Relaxed structures: HfZrC2

Biaxial strain was applied to HfZrC2 in the (0001) plane. Positive strain is tensile. Indices refer to the conventional cell of the ordered crystal (R-3m). On the cubic axes of the simpler crystal in which Zr and Hf aren't told apart, (0001) is of the type {111}. The atoms and the rest of the lattice relaxed, so that the only stress is the imposed one.

HfZrC2 (R-3m), -0.5% biaxial strain in the (0001) plane, relaxed in PBEsol (VASP):
{"group": "R-3m", "cell": {"a": 3.263, "c": 32.229}, "sites": [["C", "3a", 0, 0, 0], ["C", "3b", 0, 0, 0.5], ["C", "6c", 0, 0, 0.2511], ["Hf", "6c", 0, 0, 0.3745], ["Zr", "6c", 0, 0, 0.1245]]}

HfZrC2 (R-3m), -1% biaxial strain in the (0001) plane, relaxed in PBEsol (VASP):
{"group": "R-3m", "cell": {"a": 3.247, "c": 32.323}, "sites": [["C", "3a", 0, 0, 0], ["C", "3b", 0, 0, 0.5], ["C", "6c", 0, 0, 0.2511], ["Hf", "6c", 0, 0, 0.3745], ["Zr", "6c", 0, 0, 0.1245]]}

HfZrC2 (R-3m), -1.5% biaxial strain in the (0001) plane, relaxed in PBEsol (VASP):
{"group": "R-3m", "cell": {"a": 3.23, "c": 32.417}, "sites": [["C", "3a", 0, 0, 0], ["C", "3b", 0, 0, 0.5], ["C", "6c", 0, 0, 0.2511], ["Hf", "6c", 0, 0, 0.3745], ["Zr", "6c", 0, 0, 0.1245]]}

HfZrC2 (R-3m), -1.5% biaxial strain in the (0001) plane, other dimensions held, relaxed in PBEsol (VASP):
{"group": "R-3m", "cell": {"a": 3.23, "c": 32.136}, "sites": [["C", "3a", 0, 0, 0], ["C", "3b", 0, 0, 0.5], ["C", "6c", 0, 0, 0.2511], ["Hf", "6c", 0, 0, 0.3745], ["Zr", "6c", 0, 0, 0.1245]]}
